Relaxed structures: Sc2TaFe2

In Sc2TaFe2, every Fe atom was replaced by Mn or Co. Each began in the structure of Sc2TaFe2, and the atoms and the lattice relaxed within its symmetry.

Sc2TaFe2 (Cmmm), unstable to distortion according to a learned potential, relaxed in PBEsol:
{"group": "Cmmm", "cell": {"a": 2.986, "b": 18.859, "c": 2.965}, "sites": [["Fe", "4j", 0, 0.4215, 0.5], ["Sc", "4i", 0, 0.1655, 0], ["Ta", "2a", 0, 0, 0]]}

Sc2TaFe2 (Cmmm), unstable to distortion according to a learned potential, relaxed in r2SCAN+rVV10:
{"group": "Cmmm", "cell": {"a": 3.003, "b": 18.998, "c": 2.98}, "sites": [["Fe", "4j", 0, 0.4227, 0.5], ["Sc", "4i", 0, 0.1652, 0], ["Ta", "2a", 0, 0, 0]]}

Sc2TaFe2 (Cmmm), unstable to distortion according to a learned potential, relaxed in HSE06:
{"group": "Cmmm", "cell": {"a": 3.019, "b": 19.129, "c": 2.999}, "sites": [["Fe", "4j", 0, 0.424, 0.5], ["Sc", "4i", 0, 0.1635, 0], ["Ta", "2a", 0, 0, 0]]}

Sc2TaMn2 (Cmmm), spin-polarized, unstable to distortion according to a learned potential, relaxed in PBEsol:
{"group": "Cmmm", "cell": {"a": 3.043, "b": 18.653, "c": 3.012}, "sites": [["Mn", "4j", 0, 0.4213, 0.5], ["Sc", "4i", 0, 0.1658, 0], ["Ta", "2a", 0, 0, 0]]}

Sc2TaMn2 (Cmmm), spin-polarized, unstable to distortion according to a learned potential, relaxed in r2SCAN+rVV10 (doubtful):
{"group": "Cmmm", "cell": {"a": 3.076, "b": 19.229, "c": 3.03}, "sites": [["Mn", "4j", 0, 0.4228, 0.5], ["Sc", "4i", 0, 0.1674, 0], ["Ta", "2a", 0, 0, 0]]}

Sc2TaMn2 (Cmmm), spin-polarized, unstable to distortion according to a learned potential, relaxed in HSE06 (doubtful):
{"group": "Cmmm", "cell": {"a": 3.513, "b": 18.86, "c": 3.146}, "sites": [["Mn", "4j", 0, 0.4233, 0.5], ["Sc", "4i", 0, 0.1756, 0], ["Ta", "2a", 0, 0, 0]]}

Sc2TaCo2 (Cmmm), unstable to distortion according to a learned potential, relaxed in PBEsol:
{"group": "Cmmm", "cell": {"a": 3.023, "b": 18.732, "c": 2.949}, "sites": [["Co", "4j", 0, 0.4229, 0.5], ["Sc", "4i", 0, 0.1685, 0], ["Ta", "2a", 0, 0, 0]]}

Sc2TaCo2 (Cmmm), unstable to distortion according to a learned potential, relaxed in r2SCAN+rVV10:
{"group": "Cmmm", "cell": {"a": 3.049, "b": 18.84, "c": 2.942}, "sites": [["Co", "4j", 0, 0.4241, 0.5], ["Sc", "4i", 0, 0.169, 0], ["Ta", "2a", 0, 0, 0]]}

Sc2TaCo2 (Cmmm), unstable to distortion according to a learned potential, relaxed in HSE06:
{"group": "Cmmm", "cell": {"a": 3.126, "b": 18.811, "c": 2.905}, "sites": [["Co", "4j", 0, 0.4254, 0.5], ["Sc", "4i", 0, 0.1688, 0], ["Ta", "2a", 0, 0, 0]]}
